Relaxed structures: Fe6CoNi5

In Fe6CoNi5, every Ni atom was replaced by Mn, Pd or Pt. Each began in the structure of Fe6CoNi5, and the atoms and the lattice relaxed within its symmetry.

Fe6CoPt5 (P4/mmm), held on the lattice of Fe6CoNi5, spin-polarized, relaxed in PBEsol (Quantum ESPRESSO):
{"group": "P4/mmm", "cell": {"a": 3.512, "c": 10.498}, "sites": [["Co", "1b", 0, 0, 0.5], ["Fe", "2f", 0, 0.5, 0], ["Fe", "4i", 0, 0.5, 0.3418], ["Pt", "1d", 0.5, 0.5, 0.5], ["Pt", "2g", 0, 0, 0.17], ["Pt", "2h", 0.5, 0.5, 0.1713]]}
